Crystal record: VMnFe (P4/nmm)

VMnFe was derived from VCrFe (P4/nmm) by replacing Cr by Mn.

Method
PBEsol: plane-wave DFT (VASP), gave the structure
MACE-MPA-0: machine-learned potential, relaxed for itself

Computing times, on virtual CPUs of a shared Intel Xeon server
Method | k-points | One run
PBEsol (VASP) | 13×13×5 | not given
LAK (VASP) | 13×13×5 | not given
MACE-MPA-0 | n/a | under 1 s on 1 CPU
PBEsol+DMFT (w2dynamics) | 18×18×6 | 14 min on 8 CPUs
One run is the wall time to compute the 6-atom cell from scratch, at fixed geometry with those k-points, plus any analysis of its bands, orbitals and charges, which differs between methods. DMFT's k-points and times are for primitive cells, which can have fewer atoms, and one run covers its bands and all the iterations of its loop.

The formation energy's elemental references include antiferromagnetic fcc Mn. The anisotropy is the energy with the spins across an axis, as a mean over such directions, less that with them along it. Here that axis is the crystal's main axis of symmetry. It is the spin-orbit part alone, with no dipolar or shape energy, for a perfectly ordered crystal at 0 K, from the magnetic force theorem on a finer k-mesh than the one listed (in the first method, 23×23×8). In tests on 17 metals, PBEsol gave the measured sign for 16, but came within a factor of two for only 10. Bulk VMnFe was computed with parallel spins. At its relaxed geometry under PBEsol, the lower of two antiparallel starts ends within 15 meV per magnetic atom, so the true order is left open.

Structure
{"space_group": "P4/nmm (No. 129, origin choice 1)", "abc_angstrom": [2.836, 2.836, 8.425], "angles": [90, 90, 90], "sites": [["V", "2c", 0.5, 0, 0.2503], ["Mn", "2c", 0, 0.5, 0.4135], ["Fe", "2c", 0, 0.5, 0.0833]]}

Properties
Formation energy (eV/atom): PBEsol gives −0.121, MACE-MPA-0 gives −0.115
Spin moment per atom (μB): PBEsol gives 0.70
Volume per atom (Å³): PBEsol gives 11.30, MACE-MPA-0 gives 12.13
Magnetocrystalline anisotropy (positive for an easy axis), in meV/atom: PBEsol gives 0.007

It has no band gap in PBEsol, and the states at the Fermi level are mainly Mn d and Fe d. Dynamical mean-field theory (PBEsol+DMFT in w2dynamics; U = 6.6 eV and J = 0.82 eV on Fe d; U = 6 eV and J = 0.76 eV on Mn d; U = 4.9 eV and J = 0.64 eV on V d) describes the paramagnet at 600 K. Such results depend on U and J. The paramagnet is a metal whose quasiparticles are damped, so its mass enhancement is rough. It has a mass enhancement of 2.4 and unscreened d moments of up to 1.1 μB.

Stability
At 0 K, MACE-MPA-0 finds no imaginary vibration in a supercell of 24 atoms.